Relaxed structures: HfZr2SiC4

Biaxial strain was applied to HfZr2SiC4 in the (11-20) plane. Positive strain is tensile. Indices refer to the conventional cell of the ordered crystal (P3m1). The atoms and the rest of the lattice relaxed, so that the only stress is the imposed one.

HfZr2SiC4 (P3m1), relaxed in LDA (GPAW):
{"group": "P3m1", "cell": {"a": 3.405, "c": 11.301}, "sites": [["C", "1a", 0, 0, 0.7343], ["C", "1b", "1/3", "2/3", 0.5189], ["C", "1b", "1/3", "2/3", 0.9934], ["C", "1c", "2/3", "1/3", 0.2577], ["Hf", "1a", 0, 0, 0.9275], ["Si", "1b", "1/3", "2/3", 0.6859], ["Zr", "1b", "1/3", "2/3", 0.1859], ["Zr", "1c", "2/3", "1/3", 0.4484]]}

HfZr2SiC4 (P3m1), -1.5% biaxial strain in the (11-20) plane, relaxed in r2SCAN (our DFT code):
{"group": "Cm", "cell": {"a": 5.905, "b": 3.516, "c": 11.263, "beta": 90.0}, "sites": [["C", "2a", 0.1722, 0.5, 0.2574], ["C", "2a", 0.3286, 0, 0.9922], ["C", "2a", 0.3376, 0, 0.5184], ["C", "2a", 0.4977, 0.5, 0.734], ["Hf", "2a", 0.4918, 0.5, 0.9279], ["Si", "2a", 0.3296, 0, 0.6848], ["Zr", "2a", 0.1746, 0.5, 0.4503], ["Zr", "2a", 0.3346, 0, 0.1871]]}

HfZr2SiC4 (P3m1), -1.5% biaxial strain in the (11-20) plane, relaxed in PBEsol (our DFT code):
{"group": "Cm", "cell": {"a": 5.858, "b": 3.49, "c": 11.223, "beta": 90.0}, "sites": [["C", "2a", 0.1731, 0.5, 0.2572], ["C", "2a", 0.3274, 0, 0.9922], ["C", "2a", 0.3391, 0, 0.5187], ["C", "2a", 0.4964, 0.5, 0.7341], ["Hf", "2a", 0.4903, 0.5, 0.928], ["Si", "2a", 0.3293, 0, 0.6862], ["Zr", "2a", 0.1761, 0.5, 0.4494], ["Zr", "2a", 0.3351, 0, 0.1862]]}

HfZr2SiC4 (P3m1), -1.5% biaxial strain in the (11-20) plane, relaxed in LDA (SIESTA):
{"group": "Cm", "cell": {"a": 5.827, "b": 3.472, "c": 11.18, "beta": 90.0}, "sites": [["C", "2a", 0.1728, 0.5, 0.257], ["C", "2a", 0.3277, 0, 0.9918], ["C", "2a", 0.3391, 0, 0.5188], ["C", "2a", 0.4961, 0.5, 0.7348], ["Hf", "2a", 0.4905, 0.5, 0.9282], ["Si", "2a", 0.3294, 0, 0.687], ["Zr", "2a", 0.1763, 0.5, 0.449], ["Zr", "2a", 0.3348, 0, 0.1855]]}

HfZr2SiC4 (P3m1), -0.75% biaxial strain in the (11-20) plane, relaxed in r2SCAN (our DFT code):
{"group": "Cm", "cell": {"a": 5.95, "b": 3.487, "c": 11.349, "beta": 90.0}, "sites": [["C", "2a", 0.1689, 0.5, 0.2576], ["C", "2a", 0.3313, 0, 0.9924], ["C", "2a", 0.3353, 0, 0.5189], ["C", "2a", 0.4992, 0.5, 0.7342], ["Hf", "2a", 0.4964, 0.5, 0.9276], ["Si", "2a", 0.3316, 0, 0.6847], ["Zr", "2a", 0.1703, 0.5, 0.4499], ["Zr", "2a", 0.3336, 0, 0.1867]]}

HfZr2SiC4 (P3m1), -0.75% biaxial strain in the (11-20) plane, relaxed in PBEsol (our DFT code):
{"group": "Cm", "cell": {"a": 5.902, "b": 3.46, "c": 11.309, "beta": 90.0}, "sites": [["C", "2a", 0.1692, 0.5, 0.2575], ["C", "2a", 0.331, 0, 0.9925], ["C", "2a", 0.3358, 0, 0.5192], ["C", "2a", 0.4986, 0.5, 0.7343], ["Hf", "2a", 0.4959, 0.5, 0.9276], ["Si", "2a", 0.3316, 0, 0.6861], ["Zr", "2a", 0.1708, 0.5, 0.449], ["Zr", "2a", 0.3338, 0, 0.1859]]}

HfZr2SiC4 (P3m1), -0.75% biaxial strain in the (11-20) plane, relaxed in LDA (SIESTA):
{"group": "Cm", "cell": {"a": 5.871, "b": 3.442, "c": 11.265, "beta": 90.0}, "sites": [["C", "2a", 0.1696, 0.5, 0.2572], ["C", "2a", 0.3307, 0, 0.9921], ["C", "2a", 0.3359, 0, 0.5193], ["C", "2a", 0.4984, 0.5, 0.7351], ["Hf", "2a", 0.4955, 0.5, 0.9278], ["Si", "2a", 0.3316, 0, 0.6868], ["Zr", "2a", 0.171, 0.5, 0.4486], ["Zr", "2a", 0.3341, 0, 0.1851]]}

HfZr2SiC4 (P3m1), +0.75% biaxial strain in the (11-20) plane, relaxed in r2SCAN (our DFT code):
{"group": "Cm", "cell": {"a": 6.039, "b": 3.438, "c": 11.52, "beta": 90.0}, "sites": [["C", "2a", 0.1651, 0.5, 0.0071], ["C", "2a", 0.1682, 0.5, 0.4804], ["C", "2a", 0.335, 0, 0.7421], ["C", "2a", 0.4998, 0.5, 0.2653], ["Hf", "2a", 0.4971, 0.5, 0.0729], ["Si", "2a", 0.1652, 0.5, 0.3156], ["Zr", "2a", 0.1667, 0.5, 0.8138], ["Zr", "2a", 0.3363, 0, 0.5506]]}

HfZr2SiC4 (P3m1), +0.75% biaxial strain in the (11-20) plane, relaxed in PBEsol (our DFT code):
{"group": "Cm", "cell": {"a": 5.991, "b": 3.41, "c": 11.48, "beta": 90.0}, "sites": [["C", "2a", 0.1649, 0.5, 0.0069], ["C", "2a", 0.1686, 0.5, 0.4801], ["C", "2a", 0.3352, 0, 0.7422], ["C", "2a", 0.4992, 0.5, 0.2652], ["Hf", "2a", 0.4967, 0.5, 0.073], ["Si", "2a", 0.1652, 0.5, 0.3144], ["Zr", "2a", 0.1667, 0.5, 0.8146], ["Zr", "2a", 0.3368, 0, 0.5516]]}

HfZr2SiC4 (P3m1), +0.75% biaxial strain in the (11-20) plane, relaxed in LDA (SIESTA):
{"group": "Cm", "cell": {"a": 5.96, "b": 3.392, "c": 11.435, "beta": 90.0}, "sites": [["C", "2a", 0.1648, 0.5, 0.0072], ["C", "2a", 0.1687, 0.5, 0.4801], ["C", "2a", 0.3353, 0, 0.7424], ["C", "2a", 0.499, 0.5, 0.2644], ["Hf", "2a", 0.4965, 0.5, 0.0728], ["Si", "2a", 0.1653, 0.5, 0.3136], ["Zr", "2a", 0.1668, 0.5, 0.8153], ["Zr", "2a", 0.3369, 0, 0.552]]}

HfZr2SiC4 (P3m1), +1.5% biaxial strain in the (11-20) plane, relaxed in r2SCAN (our DFT code):
{"group": "Cm", "cell": {"a": 6.084, "b": 3.417, "c": 11.606, "beta": 90.0}, "sites": [["C", "2a", 0.1641, 0.5, 0.0069], ["C", "2a", 0.1693, 0.5, 0.4801], ["C", "2a", 0.3363, 0, 0.742], ["C", "2a", 0.5, 0.5, 0.2651], ["Hf", "2a", 0.4948, 0.5, 0.0731], ["Si", "2a", 0.1638, 0.5, 0.3158], ["Zr", "2a", 0.1665, 0.5, 0.814], ["Zr", "2a", 0.3386, 0, 0.5508]]}

HfZr2SiC4 (P3m1), +1.5% biaxial strain in the (11-20) plane, relaxed in PBEsol (our DFT code):
{"group": "Cm", "cell": {"a": 6.036, "b": 3.389, "c": 11.565, "beta": 90.0}, "sites": [["C", "2a", 0.1636, 0.5, 0.0067], ["C", "2a", 0.1702, 0.5, 0.4799], ["C", "2a", 0.3366, 0, 0.7421], ["C", "2a", 0.4989, 0.5, 0.265], ["Hf", "2a", 0.494, 0.5, 0.0732], ["Si", "2a", 0.164, 0.5, 0.3146], ["Zr", "2a", 0.1665, 0.5, 0.8148], ["Zr", "2a", 0.3395, 0, 0.5518]]}

HfZr2SiC4 (P3m1), +1.5% biaxial strain in the (11-20) plane, relaxed in LDA (GPAW):
{"group": "Cm", "cell": {"a": 5.986, "b": 3.36, "c": 11.471, "beta": 90.0}, "sites": [["C", "2a", 0.1635, 0.5, 0.0061], ["C", "2a", 0.1704, 0.5, 0.4804], ["C", "2a", 0.3366, 0, 0.7421], ["C", "2a", 0.4987, 0.5, 0.2652], ["Hf", "2a", 0.4938, 0.5, 0.073], ["Si", "2a", 0.1641, 0.5, 0.3146], ["Zr", "2a", 0.1665, 0.5, 0.8146], ["Zr", "2a", 0.3397, 0, 0.5521]]}

HfZr2SiC4 (P3m1), +1.5% biaxial strain in the (11-20) plane, other dimensions held, relaxed in r2SCAN (our DFT code):
{"group": "Cm", "cell": {"a": 6.084, "b": 3.461, "c": 11.606, "beta": 90.0}, "sites": [["C", "2a", 0, 0, 0.2649], ["C", "2a", 0.1653, 0.5, 0.007], ["C", "2a", 0.168, 0.5, 0.4808], ["C", "2a", 0.3349, 0, 0.7423], ["Hf", "2a", 0.4973, 0.5, 0.0726], ["Si", "2a", 0.1651, 0.5, 0.3162], ["Zr", "2a", 0.1666, 0.5, 0.8135], ["Zr", "2a", 0.3361, 0, 0.5507]]}

HfZr2SiC4 (P3m1), +1.5% biaxial strain in the (11-20) plane, other dimensions held, relaxed in PBEsol (our DFT code):
{"group": "Cm", "cell": {"a": 6.036, "b": 3.433, "c": 11.565, "beta": 90.0}, "sites": [["C", "2a", 0.1651, 0.5, 0.0068], ["C", "2a", 0.1684, 0.5, 0.4806], ["C", "2a", 0.3351, 0, 0.7424], ["C", "2a", 0.4995, 0.5, 0.2648], ["Hf", "2a", 0.4969, 0.5, 0.0725], ["Si", "2a", 0.1652, 0.5, 0.3149], ["Zr", "2a", 0.1666, 0.5, 0.8143], ["Zr", "2a", 0.3365, 0, 0.5517]]}

HfZr2SiC4 (P3m1), +1.5% biaxial strain in the (11-20) plane, other dimensions held, relaxed in LDA (SIESTA):
{"group": "Cm", "cell": {"a": 6.004, "b": 3.415, "c": 11.52, "beta": 90.0}, "sites": [["C", "2a", 0.1652, 0.5, 0.0071], ["C", "2a", 0.1684, 0.5, 0.4806], ["C", "2a", 0.3351, 0, 0.7426], ["C", "2a", 0.4992, 0.5, 0.264], ["Hf", "2a", 0.4969, 0.5, 0.0724], ["Si", "2a", 0.1652, 0.5, 0.3142], ["Zr", "2a", 0.1667, 0.5, 0.815], ["Zr", "2a", 0.3366, 0, 0.5521]]}
